Relaxed structures: Sc2ZrGa9

One point defect at a time was put into Sc2ZrGa9: B interstitial; C interstitial. The perfect cell has 48 atoms. Its lattice was held, and the atoms relaxed.

A neutral B interstitial in Sc2ZrGa9 (P4/mmm), 48-atom cell, relaxed in r2SCAN:
{"group": "I4mm", "cell": {"a": 8.171, "c": 24.445}, "sites": [["B", "2a", 0, 0, 0.0819], ["Ga", "8c", 0.2477, 0.2477, 0.6671], ["Ga", "8c", 0.2491, 0.2491, 0.4968], ["Ga", "8c", 0.25, 0.25, 0.3312], ["Ga", "8d", 0, 0.2468, 0.5828], ["Ga", "8d", 0, 0.2486, 0.7487], ["Ga", "8d", 0, 0.2493, 0.4133], ["Ga", "8d", 0, 0.2543, 0.2504], ["Ga", "8d", 0, 0.2544, 0.9112], ["Ga", "8d", 0, 0.2569, 0.0834], ["Sc", "2a", 0, 0, 0.1733], ["Sc", "2a", 0, 0, 0.3313], ["Sc", "2a", 0, 0, 0.6654], ["Sc", "2a", 0, 0, 0.8322], ["Sc", "4b", 0, 0.5, 0.1656], ["Sc", "4b", 0, 0.5, 0.3319], ["Zr", "2a", 0, 0, 0.4979], ["Zr", "2a", 0, 0, 0.9891], ["Zr", "4b", 0, 0.5, 0.4973]]}

A neutral B interstitial in Sc2ZrGa9 (P4/mmm), 48-atom cell, relaxed in PBEsol:
{"group": "I4mm", "cell": {"a": 8.114, "c": 24.314}, "sites": [["B", "2a", 0, 0, 0.0819], ["Ga", "8c", 0.2482, 0.2482, 0.667], ["Ga", "8c", 0.2494, 0.2494, 0.4969], ["Ga", "8c", 0.25, 0.25, 0.3312], ["Ga", "8d", 0, 0.2468, 0.5828], ["Ga", "8d", 0, 0.2486, 0.7487], ["Ga", "8d", 0, 0.2493, 0.4133], ["Ga", "8d", 0, 0.2541, 0.2504], ["Ga", "8d", 0, 0.2542, 0.9112], ["Ga", "8d", 0, 0.2579, 0.0833], ["Sc", "2a", 0, 0, 0.1733], ["Sc", "2a", 0, 0, 0.3314], ["Sc", "2a", 0, 0, 0.6654], ["Sc", "2a", 0, 0, 0.8321], ["Sc", "4b", 0, 0.5, 0.1658], ["Sc", "4b", 0, 0.5, 0.3319], ["Zr", "2a", 0, 0, 0.4979], ["Zr", "2a", 0, 0, 0.989], ["Zr", "4b", 0, 0.5, 0.4972]]}

A neutral C interstitial in Sc2ZrGa9 (P4/mmm), 48-atom cell, relaxed in r2SCAN:
49
Lattice="0 8.1707 0 -8.1707 0 0 4.0853 -4.0853 12.2225" pbc="T T T"
Ga -2.084 2.063 0.017
Zr -4.137 4.085 0.034
Zr -0.032 4.085 0.034
Ga -2.084 6.108 0.017
Ga -6.17 0 2.051
Ga -2.084 0 2.055
Ga -4.127 2.043 2.071
Ga -0.042 2.043 2.071
Ga -6.17 4.085 2.1
Ga -2.084 4.085 2.088
Ga -4.127 6.128 2.071
Ga -0.042 6.128 2.071
Sc -4.119 0 4.039
Sc -0.05 0 4.039
Ga -6.17 2.018 4.066
Ga -2.084 2.048 4.082
Sc -4.137 4.085 4.076
Sc -0.032 4.085 4.076
Ga -2.084 6.122 4.082
Ga -6.17 6.152 4.066
Ga 2.001 0 6.049
Ga -4.111 -2.024 6.087
Ga -0.057 -2.024 6.087
Ga -2.084 0 6.103
Ga -4.111 2.024 6.087
Ga -0.057 2.024 6.087
Ga -2.084 4.085 6.053
Ga 2.001 4.085 6.064
Ga -2.084 -1.983 8.145
Ga 2.001 -1.989 8.139
Ga -2.084 1.983 8.145
Ga 2.001 1.989 8.139
Sc -3.984 4.085 8.144
Sc -0.184 4.085 8.144
C 2.001 4.085 8.146
Sc -4.149 0 8.151
Sc -0.02 0 8.151
Ga -4.113 -2.025 10.175
Ga -0.056 -2.025 10.175
Ga -2.084 0 10.164
Ga 2.001 0 10.21
Ga -4.113 2.025 10.175
Ga -0.056 2.025 10.175
Ga -2.084 4.085 10.212
Ga 2.001 4.085 10.208
Ga -2.084 -2.052 12.218
Ga -2.084 2.052 12.218
Zr -0.025 4.085 12.219
Zr 4.027 4.085 12.219

A neutral C interstitial in Sc2ZrGa9 (P4/mmm), 48-atom cell, relaxed in PBEsol:
49
Lattice="0 8.1144 0 -8.1144 0 0 4.0572 -4.0572 12.1571" pbc="T T T"
Zr -4.082 0 -0.001
Zr -0.058 0 -0.001
Ga -6.127 2.02 0
Ga -2.07 2.049 0.02
Zr -4.109 4.057 0.03
Zr -0.031 4.057 0.03
Ga -6.127 6.094 0
Ga -2.07 6.066 0.02
Ga -6.127 0 2.042
Ga -2.07 0 2.046
Ga -4.098 2.029 2.059
Ga -0.042 2.029 2.059
Ga -6.127 4.057 2.084
Ga -2.07 4.057 2.073
Ga -4.098 6.085 2.059
Ga -0.042 6.085 2.059
Sc -4.091 0 4.02
Sc -0.049 0 4.02
Ga -6.127 2.005 4.044
Ga -6.127 6.109 4.044
Ga -2.07 2.033 4.059
Sc -4.108 4.057 4.051
Sc -0.032 4.057 4.051
Ga -2.07 6.081 4.059
Ga 1.987 0 6.018
Ga -2.07 4.057 6.021
Ga 1.987 4.057 6.025
Ga -4.086 -2.013 6.057
Ga -0.054 -2.013 6.057
Ga -2.07 0 6.068
Ga -4.086 2.013 6.057
Ga -0.054 2.013 6.057
Ga -2.07 -1.971 8.098
Ga 1.987 -1.97 8.094
Sc -4.117 0 8.109
Sc -0.023 0 8.109
Ga -2.07 1.971 8.098
Ga 1.987 1.97 8.094
Sc -3.958 4.057 8.102
Sc -0.182 4.057 8.102
C 1.987 4.057 8.102
Ga -4.087 -2.015 10.12
Ga -0.053 -2.015 10.12
Ga -2.07 0 10.112
Ga -4.087 2.015 10.12
Ga -0.053 2.015 10.12
Ga 1.987 0 10.155
Ga -2.07 4.057 10.157
Ga 1.987 4.057 10.16
